Relaxed structures: WMoN2

Biaxial strain was applied to WMoN2 in the (0001) plane. Positive strain is tensile. Indices refer to the conventional cell of the ordered crystal (P63/mmc). The atoms and the rest of the lattice relaxed, so that the only stress is the imposed one.

WMoN2 (P63/mmc), -1.5% biaxial strain in the (0001) plane, relaxed in PBE (our DFT code):
{"group": "P6_3/mmc", "cell": {"a": 2.812, "c": 11.622}, "sites": [["Mo", "2b", 0, 0, 0.25], ["N", "4f", "1/3", "2/3", 0.1283], ["W", "2a", 0, 0, 0]]}

WMoN2 (P63/mmc), -0.75% biaxial strain in the (0001) plane, relaxed in PBE (our DFT code):
{"group": "P6_3/mmc", "cell": {"a": 2.833, "c": 11.574}, "sites": [["Mo", "2b", 0, 0, 0.25], ["N", "4f", "1/3", "2/3", 0.1282], ["W", "2a", 0, 0, 0]]}

WMoN2 (P63/mmc), +0.75% biaxial strain in the (0001) plane, relaxed in PBE (our DFT code):
{"group": "P6_3/mmc", "cell": {"a": 2.876, "c": 11.475}, "sites": [["Mo", "2b", 0, 0, 0.25], ["N", "4f", "1/3", "2/3", 0.128], ["W", "2a", 0, 0, 0]]}

WMoN2 (P63/mmc), +1.5% biaxial strain in the (0001) plane, relaxed in PBE (our DFT code):
{"group": "P6_3/mmc", "cell": {"a": 2.897, "c": 11.425}, "sites": [["Mo", "2b", 0, 0, 0.25], ["N", "4f", "1/3", "2/3", 0.1278], ["W", "2a", 0, 0, 0]]}

WMoN2 (P63/mmc), +1.5% biaxial strain in the (0001) plane, relaxed in PBEsol (VASP):
{"group": "P6_3/mmc", "cell": {"a": 2.874, "c": 11.327}, "sites": [["Mo", "2b", 0, 0, 0.25], ["N", "4f", "1/3", "2/3", 0.128], ["W", "2a", 0, 0, 0]]}

WMoN2 (P63/mmc), +1.5% biaxial strain in the (0001) plane, relaxed in r2SCAN (our DFT code):
{"group": "P6_3/mmc", "cell": {"a": 2.881, "c": 11.403}, "sites": [["Mo", "2b", 0, 0, 0.25], ["N", "4f", "1/3", "2/3", 0.1283], ["W", "2a", 0, 0, 0]]}

WMoN2 (P63/mmc), +1.5% biaxial strain in the (0001) plane, other dimensions held, relaxed in PBE (our DFT code):
{"group": "P6_3/mmc", "cell": {"a": 2.897, "c": 11.525}, "sites": [["Mo", "2b", 0, 0, 0.25], ["N", "4f", "1/3", "2/3", 0.1279], ["W", "2a", 0, 0, 0]]}
